Monoclinic W3ZrO8 from first principles

W3ZrO8 was derived from Ti3VO8 (P2/m; itself made from TiO2 by substitution) by replacing V by Nb, then replacing Ti by W, then replacing Nb by Zr.

We optimised the atoms and lattice with plane-wave PBE, keeping the symmetry. For comparison we relaxed it with the machine-learned potential PET-OMAD-S and r2SCAN.

Computing times, on virtual CPUs of a shared Intel Xeon (Granite Rapids) server
Method | k-points | One run
PBE | 6×11×3 | 78 s on 1 CPU
r2SCAN | 6×11×3 | 37 s on 1 CPU
PET-OMAD-S | n/a | under 1 s on 1 CPU
One run is the wall time to compute the 12-atom cell from scratch, at fixed geometry with those k-points, plus any analysis of its bands, orbitals and charges, which differs between methods.

The density of states is a broadened average over interpolated bands, and can be 20% or more from the value at the Fermi level itself. PBE: This metal's phonons change too much with the k-mesh or smearing to give. The k-mesh alone can make changes of about 3% in the density of states, so its trend here is hardly resolved.

Formation energy (eV/atom): PBE gives −2.112, r2SCAN gives −2.295
Volume per atom (Å³): PBE gives 11.76, PET-OMAD-S gives 11.45, r2SCAN gives 11.51
Bulk modulus (GPa): PBE gives 251, PET-OMAD-S gives 258
Density of states within 0.4 eV of E_F (states/eV per atom): PBE gives 0.40, r2SCAN gives 0.37
Shear modulus (GPa): PBE gives 110, PET-OMAD-S gives 107

It has no band gap in PBE, and the states at the Fermi level are mainly W d.

At 0 K, PBE finds no imaginary vibration at the zone centre, though PET-OMAD-S finds it unstable, with imaginary vibration in a supercell of 48 atoms (down to 251i cm⁻¹).

The crystal is monoclinic, P2/m (No. 10), with a = 5.006 Å, b = 2.807 Å, c = 10.042 Å, β = 90.5°. Its sites are O 2n (0.296, 1/2, 0.3475), 2m (0.221, 0, 0.1047), 2m (0.224, 0, 0.6164), 2n (0.720, 1/2, 0.1396); W 2m (0.503, 0, 0.2454), 1b (0, 1/2, 0); Zr 1f (0, 1/2, 1/2).